Relaxed structures: Ge2Sc2Te5

One point defect at a time was put into Ge2Sc2Te5: Te vacancy (next to 6 Ge); Ge-on-Te antisite (next to 3 Sc); Cu interstitial. The perfect cell has 36 atoms. Its lattice was held, and the atoms relaxed.

A neutral Te vacancy (next to 6 Ge) in Ge2Sc2Te5 (P-3m1), 36-atom cell, relaxed in rev-vdW-DF2 (VASP):
{"group": "P-3m1", "cell": {"a": 8.338, "c": 17.057}, "sites": [["Ge", "2d", "1/3", "2/3", 0.1009], ["Ge", "6i", 0.1588, 0.3176, 0.9048], ["Sc", "2c", 0, 0, 0.3155], ["Sc", "6i", 0.0034, 0.5017, 0.686], ["Te", "2d", "1/3", "2/3", 0.401], ["Te", "2d", "1/3", "2/3", 0.8028], ["Te", "3e", 0, 0.5, 0], ["Te", "6i", 0.1661, 0.3321, 0.2038], ["Te", "6i", 0.167, 0.3341, 0.5961]]}

A neutral Ge-on-Te antisite (next to 3 Sc) in Ge2Sc2Te5 (P-3m1), 36-atom cell, relaxed in rev-vdW-DF2 (VASP):
{"group": "P3m1", "cell": {"a": 8.338, "c": 17.057}, "sites": [["Ge", "1a", 0, 0, 0.6291], ["Ge", "1a", 0, 0, 0.8991], ["Ge", "1c", "2/3", "1/3", 0.1026], ["Ge", "3d", 0.007, 0.5035, 0.8965], ["Ge", "3d", 0.1656, 0.3311, 0.0997], ["Sc", "1b", "1/3", "2/3", 0.3178], ["Sc", "1b", "1/3", "2/3", 0.6809], ["Sc", "3d", 0.3337, 0.1669, 0.316], ["Sc", "3d", 0.3491, 0.1746, 0.683], ["Te", "1a", 0, 0, 0.2056], ["Te", "1b", "1/3", "2/3", 0.0015], ["Te", "1c", "2/3", "1/3", 0.4048], ["Te", "1c", "2/3", "1/3", 0.7972], ["Te", "3d", 0.0009, 0.5005, 0.2052], ["Te", "3d", 0.003, 0.5015, 0.5908], ["Te", "3d", 0.1646, 0.3291, 0.7917], ["Te", "3d", 0.1659, 0.3319, 0.4056], ["Te", "3d", 0.334, 0.167, 0.9987]]}
